Relaxed structures: RhCuAl4

Hydrostatic pressure was applied to RhCuAl4. The atoms and the lattice relaxed at each pressure.

RhCuAl4 (P4/mmm), at 2.5 GPa, relaxed in r2SCAN (VASP):
{"group": "P4/mmm", "cell": {"a": 4.214, "c": 5.432}, "sites": [["Al", "4i", 0, 0.5, 0.2504], ["Cu", "1b", 0, 0, 0.5], ["Rh", "1a", 0, 0, 0]]}

RhCuAl4 (P4/mmm), at 5 GPa, relaxed in r2SCAN (VASP):
{"group": "P4/mmm", "cell": {"a": 4.178, "c": 5.417}, "sites": [["Al", "4i", 0, 0.5, 0.2509], ["Cu", "1b", 0, 0, 0.5], ["Rh", "1a", 0, 0, 0]]}

RhCuAl4 (P4/mmm), at 5 GPa, relaxed in PBEsol (GPAW):
{"group": "P4/mmm", "cell": {"a": 4.173, "c": 5.43}, "sites": [["Al", "4i", 0, 0.5, 0.251], ["Cu", "1b", 0, 0, 0.5], ["Rh", "1a", 0, 0, 0]]}

RhCuAl4 (P4/mmm), at 10 GPa, relaxed in r2SCAN (VASP):
{"group": "P4/mmm", "cell": {"a": 4.118, "c": 5.387}, "sites": [["Al", "4i", 0, 0.5, 0.2518], ["Cu", "1b", 0, 0, 0.5], ["Rh", "1a", 0, 0, 0]]}

RhCuAl4 (P4/mmm), at 10 GPa, relaxed in PBEsol (GPAW):
{"group": "P4/mmm", "cell": {"a": 4.112, "c": 5.399}, "sites": [["Al", "4i", 0, 0.5, 0.252], ["Cu", "1b", 0, 0, 0.5], ["Rh", "1a", 0, 0, 0]]}
